Relaxed structures: Ta2AsP

Films of Ta2AsP with (010) faces were cut to different thicknesses. Each has the bulk's composition, and bare surfaces. Indices refer to the conventional cell of the ordered crystal (Imm2). On the tetragonal axes of the simpler crystal in which P and As aren't told apart, (010) is of the type {100}. The in-plane lattice was held at the bulk's, and all atoms relaxed.

The (010) surface of Ta2AsP (Imm2), 3.4 Å film, relaxed in PBE (VASP):
8
Lattice="3.3795 0 0 0 11.595 0 0 0 14.7103" pbc="T T F"
As 0 7.532 4.951
Ta 1.69 8.64 6.657
Ta 0 6.297 7.133
P 0 10.4 7.183
P 1.69 4.602 7.527
Ta 1.69 0.5 7.577
Ta 0 2.842 8.053
As 1.69 1.734 9.759

The (010) surface of Ta2AsP (Imm2), 5.1 Å film, relaxed in PBE (VASP):
12
Lattice="3.3795 0 0 0 11.595 0 0 0 16.4206" pbc="T T F"
As 0 7.611 6.368
P 1.69 4.902 6.465
Ta 0 3.148 6.648
Ta 1.69 0.006 6.907
As 1.69 2.131 8.21
Ta 0 5.73 8.21
Ta 1.69 8.497 8.21
P 0 10.333 8.21
Ta 1.69 0.006 9.514
Ta 0 3.148 9.773
P 1.69 4.902 9.955
As 0 7.611 10.052

The (010) surface of Ta2AsP (Imm2), 6.8 Å film, relaxed in PBE (VASP):
16
Lattice="3.3795 0 0 0 11.595 0 0 0 18.1308" pbc="T T F"
As 0 7.631 6.229
P 1.69 4.56 6.473
Ta 0 2.751 6.75
Ta 1.69 0.299 6.775
Ta 1.69 8.842 7.91
Ta 0 5.69 8.001
P 0 10.764 8.235
As 1.69 2.01 8.576
As 0 7.808 9.555
P 1.69 4.967 9.895
Ta 1.69 11.488 10.13
Ta 0 3.044 10.221
Ta 0 6.096 11.355
Ta 1.69 8.548 11.381
P 0 10.357 11.658
As 1.69 1.834 11.902
